Relaxed structures: SnC

Films of SnC with (10-10) faces were cut to different thicknesses. Hydrogen caps every broken bond. The in-plane lattice was held at the bulk's, and all atoms relaxed.

The (10-10) surface of SnC (P63mc), 6.2 Å film, hydrogen-capped, relaxed in PBEsol (GPAW):
24
Lattice="3.5513 0 0 0 11.6126 0 0 0 21.4305" pbc="T T F"
H 0 0.134 6.528
H 0 3.245 7.156
H 1.776 8.883 7.552
Sn 0 0.716 8.16
C 0 2.88 8.2
H 1.776 6.164 8.183
C 1.776 0 9.187
Sn 1.776 3.631 9.169
C 1.776 5.793 9.226
Sn 1.776 9.445 9.198
Sn 0 6.544 10.2
C 0 8.724 10.214
Sn 1.776 0.738 11.231
C 1.776 2.917 11.216
Sn 0 3.638 12.233
C 0 5.807 12.243
C 0 11.599 12.205
Sn 0 9.438 12.261
H 0 0.358 13.248
C 1.776 8.686 13.231
Sn 1.776 6.522 13.27
H 0 3.076 13.878
H 1.776 9.051 14.275
H 1.776 5.94 14.903

The (10-10) surface of SnC (P63mc), 9.2 Å film, hydrogen-capped, relaxed in PBEsol (GPAW):
32
Lattice="3.5513 0 0 0 11.6126 0 0 0 24.5095" pbc="T T F"
H 0 0.137 6.526
H 0 3.247 7.161
H 1.776 8.877 7.548
Sn 0 0.717 8.16
C 0 2.879 8.204
H 1.776 6.158 8.187
Sn 1.776 3.628 9.177
C 1.776 5.789 9.231
Sn 1.776 9.441 9.193
C 1.776 11.608 9.182
Sn 0 6.541 10.205
C 0 8.721 10.209
Sn 1.776 0.727 11.231
C 1.776 2.91 11.224
Sn 0 3.632 12.249
C 0 0.005 12.259
C 0 5.811 12.251
Sn 0 9.439 12.261
Sn 1.776 6.534 13.278
C 1.776 8.716 13.286
Sn 0 0.734 14.305
C 0 2.914 14.301
Sn 1.776 3.635 15.316
C 1.776 5.801 15.327
Sn 1.776 9.434 15.332
C 1.776 11.596 15.278
H 1.776 0.352 16.322
Sn 0 6.523 16.35
C 0 8.686 16.306
H 1.776 3.071 16.961
H 0 9.053 17.349
H 0 5.943 17.984

The (10-10) surface of SnC (P63mc), 12.3 Å film, hydrogen-capped, relaxed in PBEsol (GPAW):
40
Lattice="3.5513 0 0 0 11.6126 0 0 0 27.5884" pbc="T T F"
H 0 0.135 6.528
H 0 3.246 7.162
H 1.776 8.877 7.548
Sn 0 0.716 8.161
C 0 2.878 8.205
H 1.776 6.157 8.188
Sn 1.776 3.626 9.178
C 1.776 5.788 9.232
Sn 1.776 9.44 9.194
C 1.776 11.606 9.184
Sn 0 6.538 10.206
C 0 8.718 10.208
Sn 1.776 0.728 11.233
C 1.776 2.909 11.225
C 0 0.001 12.257
Sn 0 3.63 12.253
C 0 5.809 12.252
Sn 0 9.438 12.26
Sn 1.776 6.532 13.281
C 1.776 8.715 13.283
Sn 0 0.726 14.308
C 0 2.909 14.305
C 1.776 0.003 15.336
Sn 1.776 3.631 15.329
C 1.776 5.807 15.332
Sn 1.776 9.437 15.335
Sn 0 6.534 16.356
C 0 8.716 16.364
Sn 1.776 0.732 17.383
C 1.776 2.912 17.38
Sn 0 3.633 18.394
C 0 5.8 18.405
Sn 0 9.433 18.41
C 0 11.594 18.357
H 0 0.35 19.4
Sn 1.776 6.522 19.427
C 1.776 8.684 19.384
H 0 3.071 20.04
H 1.776 9.052 20.427
H 1.776 5.941 21.061
